Relaxed structures: RbCl3

Films of RbCl3 with (100) faces were cut to different thicknesses. Each has the bulk's composition, and bare surfaces. The in-plane lattice was held at the bulk's, and all atoms relaxed.

The (100) surface of RbCl3 (P-1), 5.5 Å film, relaxed in r2SCAN:
8
Lattice="6.9624 -0.0528 0 -0.9408 8.1416 0 0 0 17.0513" pbc="T T F"
Cl 6.238 4.555 6.349
Cl 4.591 5.941 7.113
Rb 4.2 2.525 7.9
Cl 2.987 7.383 7.996
Cl 1.385 1.379 9.056
Rb 0.171 6.237 9.152
Cl -0.22 2.821 9.938
Cl 5.096 4.154 10.702

The (100) surface of RbCl3 (P-1), 5.5 Å film, relaxed in PBEsol:
8
Lattice="6.8407 -0.0003 0 -0.8629 8.1567 0 0 0 17.0513" pbc="T T F"
Cl 6.06 4.59 6.358
Cl 4.451 6.021 7.101
Cl 2.902 7.502 7.933
Rb 4.187 2.578 8.005
Rb 0.174 6.241 9.046
Cl 1.46 1.317 9.118
Cl -0.089 2.798 9.95
Cl 5.142 4.229 10.693

The (100) surface of RbCl3 (P-1), 11.0 Å film, relaxed in r2SCAN:
16
Lattice="6.9624 -0.0528 0 -0.9408 8.1416 0 0 0 22.5637" pbc="T T F"
Cl 6.289 4.53 6.447
Cl 4.59 5.928 7.135
Rb 4.134 2.496 7.756
Cl 2.925 7.348 7.883
Cl 1.403 1.24 9.048
Rb 0.195 6.092 9.285
Cl -0.25 2.577 9.863
Cl 4.987 3.893 10.655
Cl 2.041 5.179 11.909
Cl 0.315 6.547 12.7
Rb -0.13 3.033 13.279
Cl 5.624 7.832 13.515
Cl 4.103 1.724 14.68
Rb 2.893 6.576 14.808
Cl 2.437 3.144 15.429
Cl 0.738 4.542 16.116

The (100) surface of RbCl3 (P-1), 11.0 Å film, relaxed in PBEsol:
16
Lattice="6.8407 -0.0003 0 -0.8629 8.1567 0 0 0 22.5637" pbc="T T F"
Cl 6.136 4.615 6.537
Cl 4.457 6.037 7.185
Rb 4.084 2.562 7.846
Cl 2.815 7.481 7.864
Cl 1.426 1.22 9.083
Rb 0.193 6.129 9.295
Cl -0.19 2.577 9.888
Cl 4.953 3.964 10.68
Cl 2.021 5.186 11.884
Cl 0.323 6.573 12.676
Rb -0.061 3.021 13.268
Cl 5.547 7.93 13.48
Cl 4.159 1.669 14.7
Rb 2.889 6.588 14.718
Cl 2.516 3.113 15.378
Cl 0.838 4.535 16.027

The (100) surface of RbCl3 (P-1), 11.0 Å film, relaxed in HSE06:
16
Lattice="7.2352 -0.2136 0 -1.1631 8.4859 0 0 0 22.5637" pbc="T T F"
Cl 6.095 4.641 6.441
Cl 4.481 6.054 7.141
Rb 4.339 2.294 7.848
Cl 2.859 7.515 7.872
Cl 1.427 1.203 8.93
Rb 0.042 6.341 9.182
Cl -0.131 2.548 9.766
Cl 5.421 3.728 10.596
Cl 1.674 5.543 11.968
Cl -0.009 6.937 12.798
Rb -0.182 3.144 13.382
Cl 5.668 8.069 13.634
Cl 4.236 1.756 14.692
Rb 2.755 6.977 14.716
Cl 2.614 3.218 15.422
Cl 1 4.631 16.123

The (100) surface of RbCl3 (P-1), 16.5 Å film, relaxed in r2SCAN:
24
Lattice="6.9624 -0.0528 0 -0.9408 8.1416 0 0 0 28.0761" pbc="T T F"
Cl 6.418 4.477 6.4
Cl 4.713 5.868 7.086
Rb 4.234 2.425 7.648
Cl 3.038 7.277 7.834
Cl 1.507 1.177 8.987
Rb 0.312 6.019 9.262
Cl -0.162 2.501 9.778
Cl 5.05 3.811 10.546
Cl 2.053 5.1 11.955
Cl 0.291 6.478 12.683
Rb -0.157 2.962 13.197
Cl 5.561 7.756 13.399
Cl 4.122 1.626 14.677
Rb 2.878 6.473 14.879
Cl 2.43 2.957 15.393
Cl 0.668 4.335 16.121
Cl 4.633 5.571 17.53
Cl 2.883 6.934 18.298
Rb 2.409 3.416 18.814
Cl 2.155 0.116 19.089
Cl 6.645 2.105 20.242
Rb 5.45 6.958 20.428
Cl 4.97 3.514 20.99
Cl 3.266 4.905 21.676

The (100) surface of RbCl3 (P-1), 16.5 Å film, relaxed in PBEsol:
24
Lattice="6.8407 -0.0003 0 -0.8629 8.1567 0 0 0 28.0761" pbc="T T F"
Cl -0.452 4.522 6.492
Cl 4.691 5.93 7.11
Rb 4.323 2.433 7.729
Cl 3.017 7.36 7.75
Cl 1.682 1.128 9.072
Rb 0.417 6.032 9.269
Cl 0.034 2.471 9.811
Cl 5.135 3.852 10.539
Cl 2.019 5.143 12.005
Cl 0.26 6.529 12.682
Rb -0.086 2.953 13.213
Cl 5.413 7.869 13.331
Cl 4.172 1.612 14.745
Rb 2.831 6.528 14.863
Cl 2.485 2.953 15.394
Cl 0.726 4.338 16.071
Cl 4.451 5.629 17.537
Cl 2.71 7.011 18.265
Rb 2.328 3.449 18.807
Cl 1.926 0.197 19.004
Cl 6.569 2.121 20.326
Rb 5.262 7.048 20.347
Cl 4.895 3.551 20.966
Cl 3.197 4.96 21.584

The (100) surface of RbCl3 (P-1), 16.5 Å film, relaxed in HSE06:
24
Lattice="7.2352 -0.2136 0 -1.1631 8.4859 0 0 0 28.0761" pbc="T T F"
Cl 6.134 4.653 6.431
Cl 4.507 6.057 7.128
Rb 4.34 2.287 7.755
Cl 2.872 7.505 7.851
Cl 1.44 1.174 8.876
Rb 0.076 6.309 9.208
Cl -0.132 2.505 9.693
Cl 5.401 3.68 10.518
Cl 1.712 5.457 11.99
Cl -0.014 6.86 12.76
Rb -0.177 3.037 13.231
Cl 5.609 7.974 13.491
Cl 4.238 1.559 14.585
Rb 2.789 6.71 14.845
Cl 2.626 2.887 15.316
Cl 0.9 4.29 16.086
Cl 4.446 5.853 17.558
Cl 2.744 7.242 18.383
Rb 2.536 3.438 18.868
Cl 2.335 0.087 19.201
Cl -0.26 2.242 20.225
Rb 5.507 7.247 20.321
Cl 5.34 3.476 20.948
Cl 3.713 4.88 21.645
